Relaxed structures: Ta2VCN2

In Ta2VCN2, every V atom was replaced by Ti, Nb or Mo. Each began in the structure of Ta2VCN2, and the atoms and the lattice relaxed within its symmetry.

Ta2VCN2 (Ama2), relaxed in PBEsol (our DFT code):
{"group": "Ama2", "cell": {"a": 5.651, "b": 9.002, "c": 5.07}, "sites": [["C", "4a", 0, 0, 0.6013], ["N", "8c", 0.0003, 0.1979, 0.1956], ["Ta", "4a", 0, 0, 0.0088], ["Ta", "4b", 0.25, 0.3313, 0.999], ["V", "4b", 0.25, 0.1632, 0.4997]]}

Ta2VCN2 (Ama2), relaxed in r2SCAN-L (VASP):
{"group": "Ama2", "cell": {"a": 5.701, "b": 9.083, "c": 5.115}, "sites": [["C", "4a", 0, 0, 0.6035], ["N", "8c", 0.0006, 0.1974, 0.1946], ["Ta", "4a", 0, 0, 0.0089], ["Ta", "4b", 0.25, 0.3315, 0.9984], ["V", "4b", 0.25, 0.1623, 0.4999]]}

Ta2VCN2 (Ama2), relaxed in r2SCAN+rVV10 (our DFT code):
{"group": "Ama2", "cell": {"a": 5.67, "b": 9.032, "c": 5.085}, "sites": [["C", "4a", 0, 0, 0.6033], ["N", "8c", 0.0007, 0.1974, 0.1946], ["Ta", "4a", 0, 0, 0.0091], ["Ta", "4b", 0.25, 0.3313, 0.9983], ["V", "4b", 0.25, 0.1623, 0.5]]}

Ta2VCN2 (Ama2), relaxed in HSE06 (our DFT code):
{"group": "Ama2", "cell": {"a": 5.666, "b": 9.025, "c": 5.064}, "sites": [["C", "4a", 0, 0, 0.6026], ["N", "8c", 0.0017, 0.1973, 0.1946], ["Ta", "4a", 0, 0, 0.0101], ["Ta", "4b", 0.25, 0.3305, 0.9967], ["V", "4b", 0.25, 0.1605, 0.5014]]}

Ta2VCN2 (Ama2), relaxed in HISS+SOC (our DFT code):
{"group": "Ama2", "cell": {"a": 5.657, "b": 9.023, "c": 5.025}, "sites": [["C", "4a", 0, 0, 0.6023], ["N", "8c", 0.0026, 0.1973, 0.1941], ["Ta", "4a", 0, 0, 0.0117], ["Ta", "4b", 0.25, 0.3296, 0.9947], ["V", "4b", 0.25, 0.1581, 0.5031]]}

Ta2TiCN2 (Ama2), relaxed in PBEsol (our DFT code):
{"group": "Ama2", "cell": {"a": 5.77, "b": 9.154, "c": 5.043}, "sites": [["C", "4a", 0, 0, 0.5981], ["N", "8c", 0.0003, 0.3003, 0.6947], ["Ta", "4a", 0, 0, 0.0138], ["Ta", "4b", 0.25, 0.3322, 0.9996], ["Ti", "4b", 0.25, 0.1666, 0.4992]]}

Ta2TiCN2 (Ama2), relaxed in r2SCAN+rVV10 (our DFT code):
{"group": "Ama2", "cell": {"a": 5.788, "b": 9.176, "c": 5.072}, "sites": [["C", "4a", 0, 0, 0.6008], ["N", "8c", 0.0003, 0.3009, 0.6939], ["Ta", "4a", 0, 0, 0.0133], ["Ta", "4b", 0.25, 0.3324, 0.9992], ["Ti", "4b", 0.25, 0.1663, 0.4989]]}

Ta2TiCN2 (Ama2), relaxed in HSE06 (our DFT code):
{"group": "Ama2", "cell": {"a": 5.791, "b": 9.169, "c": 5.047}, "sites": [["C", "4a", 0, 0, 0.5983], ["N", "8c", 0.0004, 0.3004, 0.6944], ["Ta", "4a", 0, 0, 0.0138], ["Ta", "4b", 0.25, 0.3319, 0.9997], ["Ti", "4b", 0.25, 0.1666, 0.4994]]}

Ta2TiCN2 (Ama2), relaxed in HISS+SOC (our DFT code):
{"group": "Ama2", "cell": {"a": 5.774, "b": 9.142, "c": 5.027}, "sites": [["C", "4a", 0, 0, 0.598], ["N", "8c", 0.0003, 0.3004, 0.6943], ["Ta", "4a", 0, 0, 0.0142], ["Ta", "4b", 0.25, 0.332, 0.9997], ["Ti", "4b", 0.25, 0.1662, 0.4996]]}

Ta2NbCN2 (Ama2), relaxed in PBEsol (our DFT code):
{"group": "Ama2", "cell": {"a": 5.819, "b": 9.15, "c": 5.172}, "sites": [["C", "4a", 0, 0, 0.6077], ["N", "8c", 0.0003, 0.1957, 0.1928], ["Nb", "4b", 0.25, 0.1656, 0.4995], ["Ta", "4a", 0, 0, 0.0082], ["Ta", "4b", 0.25, 0.3335, 0.9989]]}

Ta2NbCN2 (Ama2), relaxed in r2SCAN+rVV10 (our DFT code):
{"group": "Ama2", "cell": {"a": 5.842, "b": 9.179, "c": 5.191}, "sites": [["C", "4a", 0, 0, 0.6096], ["N", "8c", 0.0004, 0.195, 0.192], ["Nb", "4b", 0.25, 0.1653, 0.4994], ["Ta", "4a", 0, 0, 0.0083], ["Ta", "4b", 0.25, 0.3337, 0.9987]]}

Ta2NbCN2 (Ama2), relaxed in HSE06 (our DFT code):
{"group": "Ama2", "cell": {"a": 5.833, "b": 9.16, "c": 5.179}, "sites": [["C", "4a", 0, 0, 0.6093], ["N", "8c", 0.0004, 0.1952, 0.1922], ["Nb", "4b", 0.25, 0.1652, 0.4994], ["Ta", "4a", 0, 0, 0.0084], ["Ta", "4b", 0.25, 0.3336, 0.9985]]}

Ta2NbCN2 (Ama2), relaxed in HISS+SOC (our DFT code):
{"group": "Ama2", "cell": {"a": 5.82, "b": 9.132, "c": 5.159}, "sites": [["C", "4a", 0, 0, 0.6096], ["N", "8c", 0.0005, 0.1953, 0.192], ["Nb", "4b", 0.25, 0.1648, 0.4995], ["Ta", "4a", 0, 0, 0.0088], ["Ta", "4b", 0.25, 0.3338, 0.9982]]}

Ta2MoCN2 (Ama2), relaxed in PBEsol (our DFT code):
{"group": "Ama2", "cell": {"a": 5.739, "b": 9.086, "c": 5.126}, "sites": [["C", "4a", 0, 0, 0.6049], ["Mo", "4b", 0.25, 0.1619, 0.4991], ["N", "8c", 0.0012, 0.304, 0.6939], ["Ta", "4a", 0, 0, 0.007], ["Ta", "4b", 0.25, 0.3316, 0.0011]]}

Ta2MoCN2 (Ama2), relaxed in r2SCAN-L (VASP):
{"group": "Ama2", "cell": {"a": 5.791, "b": 9.161, "c": 5.176}, "sites": [["C", "4a", 0, 0, 0.607], ["Mo", "4b", 0.25, 0.1617, 0.4992], ["N", "8c", 0.0012, 0.3046, 0.693], ["Ta", "4a", 0, 0, 0.0066], ["Ta", "4b", 0.25, 0.3318, 0.0012]]}

Ta2MoCN2 (Ama2), relaxed in r2SCAN+rVV10 (our DFT code):
{"group": "Ama2", "cell": {"a": 5.759, "b": 9.107, "c": 5.146}, "sites": [["C", "4a", 0, 0, 0.6069], ["Mo", "4b", 0.25, 0.1619, 0.4992], ["N", "8c", 0.0012, 0.3046, 0.6931], ["Ta", "4a", 0, 0, 0.0067], ["Ta", "4b", 0.25, 0.3318, 0.001]]}

Ta2MoCN2 (Ama2), relaxed in HSE06 (our DFT code):
{"group": "Ama2", "cell": {"a": 5.75, "b": 9.081, "c": 5.129}, "sites": [["C", "4a", 0, 0, 0.606], ["Mo", "4b", 0.25, 0.162, 0.4992], ["N", "8c", 0.0013, 0.3042, 0.6935], ["Ta", "4a", 0, 0, 0.0067], ["Ta", "4b", 0.25, 0.3316, 0.0011]]}

Ta2MoCN2 (Ama2), relaxed in HISS+SOC (our DFT code):
{"group": "Ama2", "cell": {"a": 5.738, "b": 9.043, "c": 5.106}, "sites": [["C", "4a", 0, 0, 0.6063], ["Mo", "4b", 0.25, 0.1621, 0.4994], ["N", "8c", 0.0012, 0.3042, 0.6933], ["Ta", "4a", 0, 0, 0.0066], ["Ta", "4b", 0.25, 0.3318, 0.0012]]}

Ta2NbCN2 (Ama2), held on the lattice of Ta2VCN2, relaxed in r2SCAN (our DFT code):
{"group": "Ama2", "cell": {"a": 5.681, "b": 9.053, "c": 5.097}, "sites": [["C", "4a", 0, 0, 0.6077], ["N", "8c", 0.0003, 0.196, 0.1927], ["Nb", "4b", 0.25, 0.1654, 0.4997], ["Ta", "4a", 0, 0, 0.0082], ["Ta", "4b", 0.25, 0.3337, 0.999]]}

Ta2NbCN2 (Ama2), held on the lattice of Ta2VCN2, relaxed in PBEsol (our DFT code):
{"group": "Ama2", "cell": {"a": 5.651, "b": 9.002, "c": 5.07}, "sites": [["C", "4a", 0, 0, 0.6056], ["N", "8c", 0.0003, 0.1966, 0.1937], ["Nb", "4b", 0.25, 0.1657, 0.4998], ["Ta", "4a", 0, 0, 0.008], ["Ta", "4b", 0.25, 0.3334, 0.9992]]}

Ta2NbCN2 (Ama2), held on the lattice of Ta2VCN2, relaxed in r2SCAN+rVV10 (our DFT code):
{"group": "Ama2", "cell": {"a": 5.67, "b": 9.032, "c": 5.085}, "sites": [["C", "4a", 0, 0, 0.6074], ["N", "8c", 0.0003, 0.1961, 0.1929], ["Nb", "4b", 0.25, 0.1655, 0.4997], ["Ta", "4a", 0, 0, 0.0082], ["Ta", "4b", 0.25, 0.3336, 0.999]]}

Ta2NbCN2 (Ama2), held on the lattice of Ta2VCN2, relaxed in HSE06 (our DFT code):
{"group": "Ama2", "cell": {"a": 5.665, "b": 9.022, "c": 5.066}, "sites": [["C", "4a", 0, 0, 0.6069], ["N", "8c", 0.0004, 0.1963, 0.193], ["Nb", "4b", 0.25, 0.1653, 0.4997], ["Ta", "4a", 0, 0, 0.0086], ["Ta", "4b", 0.25, 0.3336, 0.9989]]}

Ta2NbCN2 (Ama2), held on the lattice of Ta2VCN2, relaxed in HISS+SOC (our DFT code):
{"group": "Ama2", "cell": {"a": 5.657, "b": 9.025, "c": 5.025}, "sites": [["C", "4a", 0, 0, 0.6069], ["N", "8c", 0.0004, 0.1964, 0.1924], ["Nb", "4b", 0.25, 0.1647, 0.4998], ["Ta", "4a", 0, 0, 0.0098], ["Ta", "4b", 0.25, 0.334, 0.9988]]}
